Relaxed structures: Cs2CdSe2O6

In Cs2CdSe2O6, a fraction x of the Se atoms was replaced by S. Every composition used one cell of 11 atoms with 2 of these sites, and the atoms and the lattice relaxed.

Cs2CdSeSO6 (R3m), relaxed in LDA (CP2K):
{"group": "R3m", "cell": {"a": 5.681, "c": 20.371}, "sites": [["Cd", "3a", 0, 0, 0.9999], ["Cs", "3a", 0, 0, 0.1996], ["Cs", "3a", 0, 0, 0.7961], ["O", "9b", 0.0447, 0.5223, 0.2625], ["O", "9b", 0.1759, 0.3518, 0.0733], ["S", "3a", 0, 0, 0.6267], ["Se", "3a", 0, 0, 0.3702]]}

Cs2CdS2O6 (R-3m), relaxed in LDA (CP2K):
{"group": "R-3m", "cell": {"a": 5.588, "c": 20.378}, "sites": [["Cd", "3a", 0, 0, 0], ["Cs", "6c", 0, 0, 0.2043], ["O", "18h", 0.041, 0.5205, 0.2625], ["S", "6c", 0, 0, 0.373]]}
